Computed properties of Ga5AlP3Sb3 (R3)

This crystal was built from Ga5AlAs3Sb3 (R3; itself made from GaAs by substitution) by replacing As by P.

Structure relaxed by PBEsol in the program VASP. Relaxed separately: the machine-learned potential PET-OMat-S.

Computing times, on virtual CPUs of a shared server
Method | k-points | One run
PBEsol (VASP) | 5×5×5 | not given
r2SCAN (GPAW) | 5×5×5 | 7 min on 8 CPUs
PET-OMat-S | n/a | under 1 s on 1 CPU
One run is the wall time to compute the 12-atom cell from scratch, at fixed geometry with those k-points, plus any analysis of its bands, orbitals and charges, which differs between methods.

The density of states is a broadened average over interpolated bands, and can be 20% or more from the value at the Fermi level itself. The formation energy's elemental references include orthorhombic P.

The crystal is trigonal, R3 (No. 146, hexagonal axes), with a = 7.060 Å, c = 20.262 Å. Its sites are Al 3a (0, 0, 0.1762); Ga 9b (0.0005, 0.3348, 0.3260), 3a (0, 0, 0.8413), 3a (0, 0, 0.5073); P 3a (0, 0, 0.9580), 3a (0, 0, 0.2930), 3a (0, 0, 0.6241); Sb 9b (0.3340, 0.0007, 0.1234).

Method | Formation energy (eV/atom) | Volume per atom (Å³) | Bulk modulus (GPa) | Density of states within 0.4 eV of E_F (states/eV per atom)
PBEsol | −0.171 | 24.29 | n/a | 0.08
PET-OMat-S | −0.202 | 25.41 | 56 | n/a

It has no band gap in PBEsol.

At 0 K, PET-OMat-S finds no imaginary vibration at the zone centre.